Relaxed structures: Sc2InN3

In Sc2InN3, one N atom in 15 (next to 4 In and 2 Sc) was replaced by C, O or Si. All runs used one cell of 30 atoms, in which the atoms and the lattice relaxed.

C substituting for N (next to 4 In and 2 Sc) in Sc2InN3 (I4/mmm), 1 in 15, relaxed in PBE (VASP):
{"group": "I4/m", "cell": {"a": 7.223, "c": 13.988}, "sites": [["C", "2a", 0, 0, 0], ["In", "2b", 0, 0, 0.5], ["In", "8h", 0.1, 0.2982, 0], ["N", "4e", 0, 0, 0.3288], ["N", "8h", 0.0954, 0.3002, 0.5], ["N", "16i", 0.1008, 0.3013, 0.1731], ["Sc", "4e", 0, 0, 0.1693], ["Sc", "16i", 0.0989, 0.3001, 0.331]]}

Si substituting for N (next to 4 In and 2 Sc) in Sc2InN3 (I4/mmm), 1 in 15, spin-polarized, relaxed in PBE (VASP):
{"group": "I4/m", "cell": {"a": 7.342, "c": 14.223}, "sites": [["In", "2b", 0, 0, 0.5], ["In", "8h", 0.1094, 0.3167, 0], ["N", "4e", 0, 0, 0.3311], ["N", "8h", 0.0949, 0.2972, 0.5], ["N", "16i", 0.0999, 0.3015, 0.1761], ["Sc", "4e", 0, 0, 0.1857], ["Sc", "16i", 0.1042, 0.3053, 0.3312], ["Si", "2a", 0, 0, 0]]}
